Relaxed structures: GeSiO4

In GeSiO4, every Ge atom was replaced by Ti or Sn. Each began in the structure of GeSiO4, and the atoms and the lattice relaxed within its symmetry.

GeSiO4 (P-3m1), unstable to distortion according to a learned potential, relaxed in PBE (VASP):
{"group": "P-3m1", "cell": {"a": 5.438, "c": 8.989}, "sites": [["Ge", "2d", "1/3", "2/3", 0.0734], ["O", "2d", "1/3", "2/3", 0.2653], ["O", "3e", 0, 0.5, 0], ["O", "3f", 0, 0.5, 0.5], ["Si", "2d", "1/3", "2/3", 0.4454]]}

TiSiO4 (P-3m1), held on the lattice of GeSiO4, relaxed in PBE (VASP):
{"group": "P-3m1", "cell": {"a": 5.438, "c": 8.989}, "sites": [["O", "2d", "1/3", "2/3", 0.2782], ["O", "3e", 0, 0.5, 0], ["O", "3f", 0, 0.5, 0.5], ["Si", "2d", "1/3", "2/3", 0.4545], ["Ti", "2d", "1/3", "2/3", 0.083]]}
